Relaxed structures: Mg4YAg

Films of Mg4YAg with (001) faces were cut to different thicknesses. Each has the bulk's composition, and bare surfaces. Indices refer to the conventional cell of the ordered crystal (Pmma). The in-plane lattice was held at the bulk's, and all atoms relaxed.

The (001) surface of Mg4YAg (Pmma), 7.6 Å film, relaxed in r2SCAN:
12
Lattice="8.8314 0 0 0 4.0806 0 0 0 19.0242" pbc="T T F"
Y 2.208 0 6.651
Mg 4.831 2.04 7.065
Mg 8.416 2.04 7.065
Ag 6.624 0 7.778
Mg 2.208 2.04 9.204
Mg 0 0 9.512
Mg 4.416 0 9.512
Mg 6.624 2.04 9.82
Ag 2.208 0 11.246
Mg 0.416 2.04 11.959
Mg 4 2.04 11.959
Y 6.624 0 12.373

The (001) surface of Mg4YAg (Pmma), 7.6 Å film, relaxed in PBEsol:
12
Lattice="8.7997 0 0 0 4.0502 0 0 0 19.0242" pbc="T T F"
Y 2.2 0 6.732
Mg 4.82 2.025 7.042
Mg 8.379 2.025 7.042
Ag 6.6 0 7.795
Mg 2.2 2.025 9.21
Mg 0 0 9.512
Mg 4.4 0 9.512
Mg 6.6 2.025 9.815
Ag 2.2 0 11.23
Mg 0.42 2.025 11.982
Mg 3.98 2.025 11.982
Y 6.6 0 12.292

The (001) surface of Mg4YAg (Pmma), 15.3 Å film, relaxed in r2SCAN:
24
Lattice="8.8314 0 0 0 4.0806 0 0 0 26.6575" pbc="T T F"
Y 2.208 0 6.644
Mg 4.865 2.04 7.039
Mg 8.382 2.04 7.039
Ag 6.624 0 7.757
Mg 2.208 2.04 9.099
Mg 4.455 0 9.458
Mg 8.793 0 9.458
Mg 6.624 2.04 9.875
Ag 2.208 0 11.044
Mg 0.446 2.04 11.874
Mg 3.97 2.04 11.874
Y 6.624 0 12.555
Y 2.208 0 14.103
Mg 4.861 2.04 14.783
Mg 8.386 2.04 14.783
Ag 6.624 0 15.613
Mg 2.208 2.04 16.782
Mg 0.039 0 17.199
Mg 4.377 0 17.199
Mg 6.624 2.04 17.559
Ag 2.208 0 18.9
Mg 0.45 2.04 19.618
Mg 3.966 2.04 19.618
Y 6.624 0 20.014

The (001) surface of Mg4YAg (Pmma), 15.3 Å film, relaxed in PBEsol:
24
Lattice="8.7997 0 0 0 4.0502 0 0 0 26.6575" pbc="T T F"
Y 2.2 0 6.71
Mg 4.843 2.025 7.046
Mg 8.356 2.025 7.046
Ag 6.6 0 7.803
Mg 2.2 2.025 9.124
Mg 4.433 0 9.479
Mg 8.767 0 9.479
Mg 6.6 2.025 9.914
Ag 2.2 0 11.071
Mg 0.44 2.025 11.898
Mg 3.96 2.025 11.898
Y 6.6 0 12.557
Y 2.2 0 14.1
Mg 4.84 2.025 14.759
Mg 8.36 2.025 14.759
Ag 6.6 0 15.587
Mg 2.2 2.025 16.743
Mg 0.033 0 17.178
Mg 4.367 0 17.178
Mg 6.6 2.025 17.534
Ag 2.2 0 18.855
Mg 0.443 2.025 19.612
Mg 3.956 2.025 19.612
Y 6.6 0 19.948

The (001) surface of Mg4YAg (Pmma), 22.9 Å film, relaxed in r2SCAN:
36
Lattice="8.8314 0 0 0 4.0806 0 0 0 34.2907" pbc="T T F"
Y 2.208 0 6.63
Mg 4.868 2.04 7.005
Mg 8.379 2.04 7.005
Ag 6.624 0 7.717
Mg 2.208 2.04 9.07
Mg 4.458 0 9.424
Mg 8.789 0 9.424
Mg 6.624 2.04 9.831
Ag 2.208 0 11.007
Mg 0.448 2.04 11.833
Mg 3.968 2.04 11.833
Y 6.624 0 12.487
Y 2.208 0 14.068
Mg 4.883 2.04 14.741
Mg 8.364 2.04 14.741
Ag 6.624 0 15.559
Mg 2.208 2.04 16.68
Mg 0 0 17.145
Mg 4.416 0 17.145
Mg 6.624 2.04 17.611
Ag 2.208 0 18.732
Mg 0.468 2.04 19.549
Mg 3.948 2.04 19.549
Y 6.624 0 20.222
Y 2.208 0 21.804
Mg 4.863 2.04 22.458
Mg 8.384 2.04 22.458
Ag 6.624 0 23.284
Mg 2.208 2.04 24.46
Mg 0.042 0 24.867
Mg 4.373 0 24.867
Mg 6.624 2.04 25.221
Ag 2.208 0 26.574
Mg 0.452 2.04 27.286
Mg 3.964 2.04 27.286
Y 6.624 0 27.661

The (001) surface of Mg4YAg (Pmma), 22.9 Å film, relaxed in PBEsol:
36
Lattice="8.7997 0 0 0 4.0502 0 0 0 34.2907" pbc="T T F"
Y 2.2 0 6.721
Mg 4.847 2.025 7.039
Mg 8.352 2.025 7.039
Ag 6.6 0 7.792
Mg 2.2 2.025 9.122
Mg 4.437 0 9.474
Mg 8.763 0 9.474
Mg 6.6 2.025 9.9
Ag 2.2 0 11.06
Mg 0.443 2.025 11.885
Mg 3.956 2.025 11.885
Y 6.6 0 12.525
Y 2.2 0 14.091
Mg 4.861 2.025 14.746
Mg 8.338 2.025 14.746
Ag 6.6 0 15.568
Mg 2.2 2.025 16.67
Mg 0 0 17.145
Mg 4.4 0 17.145
Mg 6.6 2.025 17.621
Ag 2.2 0 18.723
Mg 0.462 2.025 19.545
Mg 3.938 2.025 19.545
Y 6.6 0 20.199
Y 2.2 0 21.766
Mg 4.843 2.025 22.405
Mg 8.356 2.025 22.405
Ag 6.6 0 23.231
Mg 2.2 2.025 24.391
Mg 0.037 0 24.817
Mg 4.363 0 24.817
Mg 6.6 2.025 25.169
Ag 2.2 0 26.498
Mg 0.447 2.025 27.252
Mg 3.953 2.025 27.252
Y 6.6 0 27.57
